Relaxed structures: TiIr2Ga

In TiIr2Ga, one Ti atom in 8 was replaced by Sc, V or Hf. All runs used one cell of 32 atoms, in which the atoms and the lattice relaxed.

TiIr2Ga (P4/mmm), relaxed in r2SCAN:
{"group": "P4/mmm", "cell": {"a": 4.081, "c": 3.451}, "sites": [["Ga", "1c", 0.5, 0.5, 0], ["Ir", "2e", 0, 0.5, 0.5], ["Ti", "1a", 0, 0, 0]]}

TiIr2Ga (P4/mmm), relaxed in PBEsol:
{"group": "P4/mmm", "cell": {"a": 4.057, "c": 3.448}, "sites": [["Ga", "1c", 0.5, 0.5, 0], ["Ir", "2e", 0, 0.5, 0.5], ["Ti", "1a", 0, 0, 0]]}

TiIr2Ga (P4/mmm), relaxed in HSE06:
{"group": "P4/mmm", "cell": {"a": 4.081, "c": 3.425}, "sites": [["Ga", "1c", 0.5, 0.5, 0], ["Ir", "2e", 0, 0.5, 0.5], ["Ti", "1a", 0, 0, 0]]}

Sc substituting for Ti in TiIr2Ga (P4/mmm), 1 in 8, relaxed in r2SCAN:
{"group": "I4/mmm", "cell": {"a": 8.202, "c": 13.751}, "sites": [["Ga", "8f", 0.25, 0.25, 0.25], ["Ga", "8h", 0.2498, 0.2498, 0], ["Ir", "16n", 0, 0.2489, 0.3756], ["Ir", "16n", 0, 0.2543, 0.1291], ["Sc", "2a", 0, 0, 0], ["Ti", "2b", 0, 0, 0.5], ["Ti", "4c", 0, 0.5, 0], ["Ti", "4d", 0, 0.5, 0.25], ["Ti", "4e", 0, 0, 0.2504]]}

Sc substituting for Ti in TiIr2Ga (P4/mmm), 1 in 8, relaxed in PBEsol:
{"group": "I4/mmm", "cell": {"a": 8.15, "c": 13.749}, "sites": [["Ga", "8f", 0.25, 0.25, 0.25], ["Ga", "8h", 0.2498, 0.2498, 0], ["Ir", "16n", 0, 0.2489, 0.3757], ["Ir", "16n", 0, 0.2541, 0.1288], ["Sc", "2a", 0, 0, 0], ["Ti", "2b", 0, 0, 0.5], ["Ti", "4c", 0, 0.5, 0], ["Ti", "4d", 0, 0.5, 0.25], ["Ti", "4e", 0, 0, 0.2503]]}

V substituting for Ti in TiIr2Ga (P4/mmm), 1 in 8, spin-polarized, relaxed in r2SCAN:
{"group": "I4/mmm", "cell": {"a": 8.178, "c": 13.718}, "sites": [["Ga", "8f", 0.25, 0.25, 0.25], ["Ga", "8h", 0.246, 0.246, 0], ["Ir", "16n", 0, 0.2492, 0.3761], ["Ir", "16n", 0, 0.2513, 0.1271], ["Ti", "2b", 0, 0, 0.5], ["Ti", "4c", 0, 0.5, 0], ["Ti", "4d", 0, 0.5, 0.25], ["Ti", "4e", 0, 0, 0.2503], ["V", "2a", 0, 0, 0]]}

V substituting for Ti in TiIr2Ga (P4/mmm), 1 in 8, spin-polarized, relaxed in PBEsol:
{"group": "I4/mmm", "cell": {"a": 8.102, "c": 13.784}, "sites": [["Ga", "8f", 0.25, 0.25, 0.25], ["Ga", "8h", 0.2475, 0.2475, 0], ["Ir", "16n", 0, 0.2492, 0.1251], ["Ir", "16n", 0, 0.2497, 0.3758], ["Ti", "2b", 0, 0, 0.5], ["Ti", "4c", 0, 0.5, 0], ["Ti", "4d", 0, 0.5, 0.25], ["Ti", "4e", 0, 0, 0.2508], ["V", "2a", 0, 0, 0]]}

Hf substituting for Ti in TiIr2Ga (P4/mmm), 1 in 8, relaxed in r2SCAN:
{"group": "I4/mmm", "cell": {"a": 8.19, "c": 13.861}, "sites": [["Ga", "8f", 0.25, 0.25, 0.25], ["Ga", "8h", 0.2476, 0.2476, 0.5], ["Hf", "2a", 0, 0, 0], ["Ir", "16n", 0, 0.2494, 0.3749], ["Ir", "16n", 0, 0.2538, 0.1286], ["Ti", "2b", 0, 0, 0.5], ["Ti", "4c", 0, 0.5, 0], ["Ti", "4d", 0, 0.5, 0.25], ["Ti", "4e", 0, 0, 0.2514]]}

Hf substituting for Ti in TiIr2Ga (P4/mmm), 1 in 8, relaxed in PBEsol:
{"group": "I4/mmm", "cell": {"a": 8.141, "c": 13.849}, "sites": [["Ga", "8f", 0.25, 0.25, 0.25], ["Ga", "8h", 0.2477, 0.2477, 0.5], ["Hf", "2a", 0, 0, 0], ["Ir", "16n", 0, 0.2494, 0.375], ["Ir", "16n", 0, 0.2538, 0.1285], ["Ti", "2b", 0, 0, 0.5], ["Ti", "4c", 0, 0.5, 0], ["Ti", "4d", 0, 0.5, 0.25], ["Ti", "4e", 0, 0, 0.2513]]}

Hf substituting for Ti in TiIr2Ga (P4/mmm), 1 in 8, relaxed in HSE06:
{"group": "I4/mmm", "cell": {"a": 8.193, "c": 13.753}, "sites": [["Ga", "8f", 0.25, 0.25, 0.25], ["Ga", "8h", 0.2478, 0.2478, 0.5], ["Hf", "2a", 0, 0, 0], ["Ir", "16n", 0, 0.2495, 0.3749], ["Ir", "16n", 0, 0.2538, 0.1292], ["Ti", "2b", 0, 0, 0.5], ["Ti", "4c", 0, 0.5, 0], ["Ti", "4d", 0, 0.5, 0.25], ["Ti", "4e", 0, 0, 0.2518]]}
